Crystal record: Fe2AlCd11 (Cm)

This crystal was derived from FeAl6 (Cmcm) by replacing 91.7% of the Al by Cd in an ordered pattern.

Method
VASP relaxed the cell in r2SCAN, with PBE PAW potentials (Al, Fe, Cd), a 450 eV cutoff, Gaussian smearing of 0.1 eV. A copy was also relaxed with PBEsol (VASP) and the machine-learned potential MACE-MPA-0.

Computing times, on virtual CPUs of a shared Intel Xeon server
Method | k-points | One run
r2SCAN (VASP) | 7×7×4 | not given
PBEsol (VASP) | 7×7×4 | not given
MACE-MPA-0 | n/a | under 1 s on 1 CPU
PBEsol+DMFT (w2dynamics) | 6×6×4 | 9.5 min on 16 CPUs
One run is the wall time to compute the 14-atom cell from scratch, at fixed geometry with those k-points, plus any analysis of its bands, orbitals and charges, which differs between methods. DMFT's k-points and times are for primitive cells, which can have fewer atoms, and one run covers its bands and all the iterations of its loop.

r2SCAN tends to overstate a metal's moments. Optical values are for the mean permittivity over polarisations, from direct transitions, broadened by 0.1 eV or more, and lack excitons, local fields and phonons. They have a k-mesh of their own (10×10×6), which can leave them a few per cent off. Free electrons have Gaussian fillings of 0.2 eV here, and an assumed damping of 0.1 eV. In tests on known metals, the reflectance of orange or red light was typically 5 points off, but up to 30 in coloured ones such as copper and gold. The spins were started parallel, and another order may lie lower.

Structure
{"space_group": "Cm (No. 8)", "abc_angstrom": [7.157, 8.411, 9.358], "angles": [90, 91.39, 90], "sites": [["Cd", "4b", 0.0028, 0.1763, 0], ["Cd", "4b", 0.4928, 0.3151, 0.4988], ["Cd", "2a", 0.6478, 0, 0.9005], ["Cd", "2a", 0.3636, 0, 0.1044], ["Al", "2a", 0.3247, 0, 0.4156], ["Cd", "2a", 0.6458, 0, 0.5801], ["Cd", "4b", 0.2858, 0.19, 0.7503], ["Cd", "4b", 0.2177, 0.3143, 0.2478], ["Fe", "2a", 0.9764, 0, 0.7467], ["Fe", "2a", 0.0435, 0, 0.2589]]}

Stability
At 0 K, MACE-MPA-0 finds no imaginary vibration in a supercell of 56 atoms. In r2SCAN it is unstable against its elements.

Properties
Formation energy (eV/atom): r2SCAN gives 0.154, PBEsol gives 0.137, MACE-MPA-0 gives 0.138
Spin moment per atom (μB): r2SCAN gives 0.34, PBEsol gives 0.27
Volume per atom (Å³): r2SCAN gives 20.11, PBEsol gives 19.21, MACE-MPA-0 gives 20.63
Reflectance at 589 nm (%): r2SCAN gives 69.1, PBEsol gives 67.0

It has no band gap in r2SCAN, and the states at the Fermi level are mainly Fe d and Cd p. Dynamical mean-field theory (PBEsol+DMFT in w2dynamics; U = 6.6 eV and J = 0.82 eV on Fe d) describes the paramagnet at 600 K. Such results depend on U and J. The paramagnet is a metal whose quasiparticles are damped, so its mass enhancement is rough. It has a mass enhancement of 3.8 and unscreened d moments of up to 2.0 μB.